Relaxed structures: Pb3Hg3SeTe5

In Pb3Hg3SeTe5, a fraction x of the Te atoms was replaced by S. Every composition used one cell of 12 atoms with 5 of these sites, and the atoms and the lattice relaxed.

Pb3Hg3SeTe5 (Cm), relaxed in r2SCAN (VASP):
{"group": "Cm", "cell": {"a": 17.151, "b": 4.597, "c": 11.435, "beta": 106.08}, "sites": [["Hg", "2a", 0.1598, 0, 0.9999], ["Hg", "2a", 0.2962, 0.5, 0.303], ["Hg", "2a", 0.3662, 0.5, 0.9015], ["Pb", "2a", 0.0051, 0.5, 0.6528], ["Pb", "2a", 0.1758, 0, 0.603], ["Pb", "2a", 0.4905, 0, 0.2559], ["Se", "2a", 0.3013, 0, 0.1855], ["Te", "2a", 0.016, 0, 0.084], ["Te", "2a", 0.1751, 0.5, 0.427], ["Te", "2a", 0.1932, 0.5, 0.8746], ["Te", "2a", 0.358, 0, 0.7432], ["Te", "2a", 0.4629, 0.5, 0.4696]]}

Pb3Hg3SeTe4S (Cm), relaxed in PBEsol (VASP):
{"group": "Cm", "cell": {"a": 16.189, "b": 4.527, "c": 11.086, "beta": 103.18}, "sites": [["Hg", "2a", 0.1417, 0, 0.0017], ["Hg", "2a", 0.2916, 0.5, 0.2973], ["Hg", "2a", 0.3729, 0.5, 0.9182], ["Pb", "2a", 0.0169, 0.5, 0.6306], ["Pb", "2a", 0.1857, 0, 0.6275], ["Pb", "2a", 0.4891, 0, 0.237], ["S", "2a", 0.009, 0, 0.0861], ["Se", "2a", 0.2966, 0, 0.1717], ["Te", "2a", 0.1721, 0.5, 0.4411], ["Te", "2a", 0.1908, 0.5, 0.8812], ["Te", "2a", 0.3724, 0, 0.7589], ["Te", "2a", 0.461, 0.5, 0.4487]]}

Pb3Hg3SeTe2S3 (Cm), relaxed in PBEsol (VASP):
{"group": "Cm", "cell": {"a": 15.87, "b": 4.304, "c": 10.624, "beta": 103.0}, "sites": [["Hg", "2a", 0.1403, 0, 0.9904], ["Hg", "2a", 0.3098, 0.5, 0.3029], ["Hg", "2a", 0.3494, 0.5, 0.9363], ["Pb", "2a", 0.0099, 0.5, 0.6142], ["Pb", "2a", 0.1848, 0, 0.6426], ["Pb", "2a", 0.4967, 0, 0.247], ["S", "2a", 0.0074, 0, 0.0808], ["S", "2a", 0.1803, 0.5, 0.8781], ["S", "2a", 0.4649, 0.5, 0.4505], ["Se", "2a", 0.3032, 0, 0.1502], ["Te", "2a", 0.1822, 0.5, 0.4416], ["Te", "2a", 0.3711, 0, 0.7656]]}

Pb3Hg3SeTeS4 (Cm), relaxed in PBEsol (VASP):
{"group": "Cm", "cell": {"a": 15.342, "b": 4.259, "c": 10.728, "beta": 103.76}, "sites": [["Hg", "2a", 0.1393, 0, 0.9847], ["Hg", "2a", 0.2938, 0.5, 0.312], ["Hg", "2a", 0.3519, 0.5, 0.9341], ["Pb", "2a", 0.0012, 0.5, 0.2574], ["Pb", "2a", 0.016, 0.5, 0.6126], ["Pb", "2a", 0.1885, 0, 0.6126], ["S", "2a", 0.0068, 0, 0.0844], ["S", "2a", 0.1812, 0.5, 0.875], ["S", "2a", 0.182, 0.5, 0.4483], ["S", "2a", 0.4614, 0.5, 0.4493], ["Se", "2a", 0.3006, 0, 0.1672], ["Te", "2a", 0.3774, 0, 0.7624]]}

Pb3Hg3SeS5 (Cm), relaxed in PBEsol (VASP):
{"group": "Cm", "cell": {"a": 15.751, "b": 4.206, "c": 10.007, "beta": 104.45}, "sites": [["Hg", "2a", 0.1461, 0, 0.9871], ["Hg", "2a", 0.3059, 0.5, 0.3156], ["Hg", "2a", 0.355, 0.5, 0.9149], ["Pb", "2a", 0.0069, 0.5, 0.2613], ["Pb", "2a", 0.1809, 0, 0.6114], ["Pb", "2a", 0.4964, 0, 0.66], ["S", "2a", 0.0107, 0, 0.0738], ["S", "2a", 0.1833, 0.5, 0.4328], ["S", "2a", 0.185, 0.5, 0.8596], ["S", "2a", 0.3534, 0, 0.7536], ["S", "2a", 0.4672, 0.5, 0.4747], ["Se", "2a", 0.3093, 0, 0.1551]]}
